ScCu2GaO4 (C2/m)

This crystal was modelled from ScCu2InO4 (C2/m; itself made from CuInO2 by substitution) by replacing In by Ga.

The geometry is from PBEsol (VASP, 520 eV cutoff) under symmetry constraints. Single-point runs followed with mBJ (VASP) and LDA+U (Quantum ESPRESSO; U = 6 eV on Cu 3d with atomic projectors). Values from the machine-learned potential SevenNet-l3i5+D3(BJ) follow a separate relaxation.

Computing times, on virtual CPUs of a shared server
Method | k-points | One run
PBEsol (VASP) | 8×8×5 | not given
LDA+U (Quantum ESPRESSO) | 8×8×5 | 3.9 min on 4 CPUs
mBJ (VASP) | 8×8×5 | not given
SevenNet-l3i5+D3(BJ) | n/a | under 1 s on 1 CPU
One run is the wall time to compute the 8-atom cell from scratch, at fixed geometry with those k-points, plus any analysis of its bands, orbitals and charges, which differs between methods.

The crystal is monoclinic (C2/m). Its primitive cell in POSCAR format:
ScCu2GaO4
1.0
5.7648 -1.5474 0.036
5.7648 1.5474 0.036
-0.8865 0 5.2927
O Sc Cu Ga
4 1 2 1
Direct
0.0892 0.0892 0.2105
0.9108 0.9108 0.7895
0.5893 0.5893 0.6829
0.4107 0.4107 0.3171
0.5 0.5 0
0.75 0.75 0.7295
0.25 0.25 0.2705
0 0 0.5

Sc has 6 O at 2.09 to 2.12 Å; Ga has 6 O at 1.99 to 2.02 Å.

Property | Method and value
Band gap (eV) | PBEsol gives 1.35, mBJ gives 1.75, LDA+U gives 1.83
Formation energy (eV/atom) | PBEsol gives −1.886, SevenNet-l3i5+D3(BJ) gives −1.847
Volume per atom (Å³) | PBEsol gives 11.82, SevenNet-l3i5+D3(BJ) gives 11.85
Bulk modulus (GPa) | SevenNet-l3i5+D3(BJ) gives 147
Harmonic-mean electron mass (m_e) | PBEsol gives 0.480, mBJ gives 0.618

In PBEsol the gap is nearly direct; the valence edge is mainly Cu d.

At 0 K, SevenNet-l3i5+D3(BJ) finds no imaginary vibration in a supercell of 64 atoms.